MgCdZnTe3 (P63mc)

The starting structure is that of CdTe (P6_3mc), with 1/3 of the Cd replaced by Mg and 1/3 of the Cd replaced by Zn in one ordered arrangement.

How was it computed?
Structure relaxed by PBEsol in the program Quantum ESPRESSO. Also run on that structure: the hybrid HSE06@PBE (GPAW) and PBE (VASP). Relaxed separately: the machine-learned potential PET-OMAD-S.

Computing times, on virtual CPUs of a shared server
Method | k-points | One run
PBEsol (Quantum ESPRESSO) | 7×7×1 | 2.5 min on 8 CPUs
PBE (VASP) | 7×7×1 | not given
HSE06@PBE (GPAW) | 4×4×1 | not given
PET-OMAD-S | n/a | under 1 s on 1 CPU
One run is the wall time to compute the 12-atom cell from scratch, at fixed geometry with those k-points, plus any analysis of its bands, orbitals and charges, which differs between methods.

Spin-orbit coupling is left out of the properties listed below, though the crystal holds Te.

Where are the atoms?
The crystal is hexagonal (P63mc). Its primitive cell in extended XYZ format, in Å:
12
Lattice="4.4653 0 0 -2.2326 3.8671 0 0 0 22.1248" pbc="T T T"
Mg 2.233 1.289 3.758
Mg 0 2.578 14.821
Zn 0 2.578 7.355
Zn 2.233 1.289 18.417
Cd 0 2.578 22.103
Cd 2.233 1.289 11.04
Te 0 2.578 2.78
Te 2.233 1.289 6.557
Te 0 2.578 9.994
Te 2.233 1.289 13.842
Te 0 2.578 17.62
Te 2.233 1.289 21.057

Mg has 4 Te at 2.76 to 2.80 Å; Zn has 4 Te at 2.64 to 2.70 Å; Cd has 4 Te at 2.78 to 2.80 Å.

What does the calculation predict?
Property | Method and value
Band gap (eV) | PBEsol gives 0.96, HSE06@PBE gives 1.80, PBE gives 1.05
Formation energy (eV/atom) | PBEsol gives −0.504, PET-OMAD-S gives −0.518
Volume per atom (Å³) | PBEsol gives 31.84, PET-OMAD-S gives 31.83
Bulk modulus (GPa) | PET-OMAD-S gives 40
Harmonic-mean electron mass (m_e) | PBE gives 0.105
Harmonic-mean hole mass (m_e) | PBE gives 0.28

In PBEsol the gap is direct; the valence edge is mainly Te p; the conduction edge is mainly Zn s and Te s.

What is known of its stability?
At 0 K, PBEsol in the program VASP finds no imaginary vibration at the zone centre.